Relaxed structures: ScZrP2

In ScZrP2, every Zr atom was replaced by Ti, Nb, Hf or Ta. Each began in the structure of ScZrP2, and the atoms and the lattice relaxed within its symmetry.

ScZrP2 (P4/mmm), relaxed in OFR2 (VASP):
{"group": "P4/mmm", "cell": {"a": 3.731, "c": 5.254}, "sites": [["P", "1b", 0, 0, 0.5], ["P", "1c", 0.5, 0.5, 0], ["Sc", "1a", 0, 0, 0], ["Zr", "1d", 0.5, 0.5, 0.5]]}

ScTiP2 (P4/mmm), relaxed in PBEsol (VASP):
{"group": "P4/mmm", "cell": {"a": 3.604, "c": 5.061}, "sites": [["P", "1b", 0, 0, 0.5], ["P", "1c", 0.5, 0.5, 0], ["Sc", "1a", 0, 0, 0], ["Ti", "1d", 0.5, 0.5, 0.5]]}

ScTiP2 (P4/mmm), relaxed in OFR2 (VASP):
{"group": "P4/mmm", "cell": {"a": 3.628, "c": 5.095}, "sites": [["P", "1b", 0, 0, 0.5], ["P", "1c", 0.5, 0.5, 0], ["Sc", "1a", 0, 0, 0], ["Ti", "1d", 0.5, 0.5, 0.5]]}

ScNbP2 (P4/mmm), relaxed in PBEsol (VASP):
{"group": "P4/mmm", "cell": {"a": 3.611, "c": 5.099}, "sites": [["Nb", "1d", 0.5, 0.5, 0.5], ["P", "1b", 0, 0, 0.5], ["P", "1c", 0.5, 0.5, 0], ["Sc", "1a", 0, 0, 0]]}

ScNbP2 (P4/mmm), relaxed in OFR2 (VASP):
{"group": "P4/mmm", "cell": {"a": 3.635, "c": 5.13}, "sites": [["Nb", "1d", 0.5, 0.5, 0.5], ["P", "1b", 0, 0, 0.5], ["P", "1c", 0.5, 0.5, 0], ["Sc", "1a", 0, 0, 0]]}

ScHfP2 (P4/mmm), relaxed in PBEsol (VASP):
{"group": "P4/mmm", "cell": {"a": 3.687, "c": 5.189}, "sites": [["Hf", "1d", 0.5, 0.5, 0.5], ["P", "1b", 0, 0, 0.5], ["P", "1c", 0.5, 0.5, 0], ["Sc", "1a", 0, 0, 0]]}

ScHfP2 (P4/mmm), relaxed in OFR2 (VASP):
{"group": "P4/mmm", "cell": {"a": 3.703, "c": 5.214}, "sites": [["Hf", "1d", 0.5, 0.5, 0.5], ["P", "1b", 0, 0, 0.5], ["P", "1c", 0.5, 0.5, 0], ["Sc", "1a", 0, 0, 0]]}

ScTaP2 (P4/mmm), unstable to distortion according to a learned potential, relaxed in PBEsol (VASP):
{"group": "P4/mmm", "cell": {"a": 3.607, "c": 5.082}, "sites": [["P", "1b", 0, 0, 0.5], ["P", "1c", 0.5, 0.5, 0], ["Sc", "1a", 0, 0, 0], ["Ta", "1d", 0.5, 0.5, 0.5]]}

ScTaP2 (P4/mmm), unstable to distortion according to a learned potential, relaxed in OFR2 (VASP):
{"group": "P4/mmm", "cell": {"a": 3.626, "c": 5.109}, "sites": [["P", "1b", 0, 0, 0.5], ["P", "1c", 0.5, 0.5, 0], ["Sc", "1a", 0, 0, 0], ["Ta", "1d", 0.5, 0.5, 0.5]]}

ScTaP2 (P4/mmm), held on the lattice of ScZrP2, relaxed in r2SCAN (VASP):
{"group": "P4/mmm", "cell": {"a": 3.752, "c": 5.284}, "sites": [["P", "1b", 0, 0, 0.5], ["P", "1c", 0.5, 0.5, 0], ["Sc", "1a", 0, 0, 0], ["Ta", "1d", 0.5, 0.5, 0.5]]}

ScTaP2 (P4/mmm), held on the lattice of ScZrP2, relaxed in PBEsol (VASP):
{"group": "P4/mmm", "cell": {"a": 3.711, "c": 5.222}, "sites": [["P", "1b", 0, 0, 0.5], ["P", "1c", 0.5, 0.5, 0], ["Sc", "1a", 0, 0, 0], ["Ta", "1d", 0.5, 0.5, 0.5]]}

ScTaP2 (P4/mmm), held on the lattice of ScZrP2, relaxed in OFR2 (VASP):
{"group": "P4/mmm", "cell": {"a": 3.731, "c": 5.254}, "sites": [["P", "1b", 0, 0, 0.5], ["P", "1c", 0.5, 0.5, 0], ["Sc", "1a", 0, 0, 0], ["Ta", "1d", 0.5, 0.5, 0.5]]}
